Crystal record: NaSc2NbO6 (P4mm)

This crystal was derived from NaBi2NbO6 (P4mm; itself made from SrTiO3 by substitution) by replacing Bi by Sc.

How was it computed?
PBE: plane-wave DFT (GPAW), gave the structure
SevenNet-l3i5: machine-learned potential, relaxed for itself
r2SCAN: meta-GGA DFT (VASP), at the PBE geometry
LDA: plane-wave DFT (VASP), relaxed for itself

Computing times, on virtual CPUs of a shared server
Method | k-points | One run
PBE (GPAW) | 7×7×3 | 4.5 min on 2 CPUs
LDA (VASP) | 7×7×3 | not given
r2SCAN (VASP) | 7×7×3 | not given
SevenNet-l3i5 | n/a | under 1 s on 1 CPU
One run is the wall time to compute the 10-atom cell from scratch, at fixed geometry with those k-points, plus any analysis of its bands, orbitals and charges, which differs between methods.

A machine-learned potential finds that this structure, once disturbed, distorts and gains at least 200 meV per atom.

Where are the atoms?
The crystal is tetragonal (P4mm). Its primitive cell in extended XYZ format, in Å:
10
Lattice="3.8699 0 0 0 3.8699 0 0 0 8.826" pbc="T T T"
O 0 1.935 2.022
O 1.935 0 2.022
O 1.935 1.935 8.801
O 0 1.935 6.133
O 1.935 0 6.133
O 1.935 1.935 4.114
Na 0 0 0.53
Nb 1.935 1.935 2.243
Sc 1.935 1.935 6.915
Sc 0 0 5.217

Na has 8 O at 2.44 to 2.79 Å; Nb has 6 O at 1.87 to 2.27 Å.

What is known of its stability?
At 0 K, SevenNet-l3i5 finds it unstable, with imaginary vibration at the zone centre (down to 104i cm⁻¹).

What does the calculation predict?
Property | Method and value
Band gap (eV) | PBE gives 1.88, r2SCAN gives 2.30, LDA gives 1.79
Formation energy (eV/atom) | PBE gives −2.796, SevenNet-l3i5 gives −2.741, LDA gives −3.084
Volume per atom (Å³) | PBE gives 13.22, SevenNet-l3i5 gives 13.65, LDA gives 12.54
Harmonic-mean electron mass (m_e) | PBE gives 0.430

In PBE the gap is indirect; the valence edge is mainly O p; the conduction edge is mainly Nb d.